Relaxed structures: GaSb

Biaxial strain was applied to GaSb in the (10-10) plane. Positive strain is tensile. The atoms and the rest of the lattice relaxed, so that the only stress is the imposed one.

GaSb (P63mc), -1% biaxial strain in the (10-10) plane, relaxed in PBEsol (VASP):
{"group": "Cmc2_1", "cell": {"a": 4.264, "b": 7.511, "c": 7.026}, "sites": [["Ga", "4a", 0, 0.3335, 0.0002], ["Sb", "4a", 0, 0.3351, 0.6249]]}

GaSb (P63mc), -2% biaxial strain in the (10-10) plane, relaxed in PBEsol (VASP):
{"group": "Cmc2_1", "cell": {"a": 4.221, "b": 7.56, "c": 6.955}, "sites": [["Ga", "4a", 0, 0.3331, 0.0009], ["Sb", "4a", 0, 0.3374, 0.6242]]}

GaSb (P63mc), -3% biaxial strain in the (10-10) plane, relaxed in PBEsol (VASP):
{"group": "Cmc2_1", "cell": {"a": 4.178, "b": 7.608, "c": 6.884}, "sites": [["Ga", "4a", 0, 0.3323, 0.0015], ["Sb", "4a", 0, 0.34, 0.6236]]}

GaSb (P63mc), -3% biaxial strain in the (10-10) plane, other dimensions held, relaxed in PBEsol (VASP):
{"group": "Cmc2_1", "cell": {"a": 4.178, "b": 7.461, "c": 6.884}, "sites": [["Ga", "4a", 0, 0.3331, 0.0007], ["Sb", "4a", 0, 0.3373, 0.6244]]}
